YCo2Si (P63/mmc)

The starting structure is that of YRh2Si (P63/mmc), with Rh replaced by Co.

VASP relaxed the atoms and the lattice in PBE, with PBE PAW potentials (Si, Co, Y_sv), a 520 eV cutoff, Gaussian smearing of 0.1 eV and 6×6×2 k-points along the computed cell's own vectors. The spins are collinear and spin–orbit coupling is left out, so no moment has an orbital part. An atom's moment is the part within a sphere round it, so the atoms' moments needn't add up to the cell's.

Computing times, on virtual CPUs of a shared Intel Xeon server
Method | k-points | Work | Runs | Total CPU time
PBE (VASP) | 6×6×2 | 1 cell of 24 atoms, relaxed | 4 | 3.7 h
A total includes any relaxation, mostly from another method's geometry, and further runs for band edges, spin states, other properties or references, whose cells and meshes can differ.

The PBE formation energy is against the pure elements, each relaxed by the same method, and has no fitted corrections. In a test on known compounds, such values lay typically 0.05 eV per atom from measured enthalpies, and over 0.18 in one case of ten. It doesn't show whether the crystal is stable against other compounds.

The crystal is hexagonal, P63/mmc (No. 194), with a = 5.201 Å, c = 14.797 Å. These and the sites are of the conventional cell, and the computed one has 24 atoms.

Element | Site | Position | Spin moment in PBE (μB)
Si | 2d | 2/3, 1/3, 1/4 | 0.00
Si | 2a | 0, 0, 0 | 0.00
Si | 2b | 0, 0, 1/4 | 0.00
Co | 12k | 0.3333, 0.1666, 0.1311 | 0.00
Y | 4f | 1/3, 2/3, 0.0387 | 0.00
Y | 2c | 1/3, 2/3, 1/4 | 0.00

Property | Method and value
Net spin moment of the 24-atom cell | PBE gives 0.00 μB
Formation energy | PBE gives −0.595 eV/atom
Volume | PBE gives 14.45 Å³ per atom

In PBE the state given has no atom with a moment of 0.1 μB or more, and no gap or one of under 0.1 eV. Its spins started with sizes of 2.5 μB on Co. The crystal was first relaxed from a start with parallel spins, and two other patterns of signs were then tried at that geometry. Both ended with much the same moments as the first. An order that wasn't tried may lie lower. The relaxation kept the symmetry of the atoms and their starting spins. Any distortions of under 0.02 Å were then averaged out.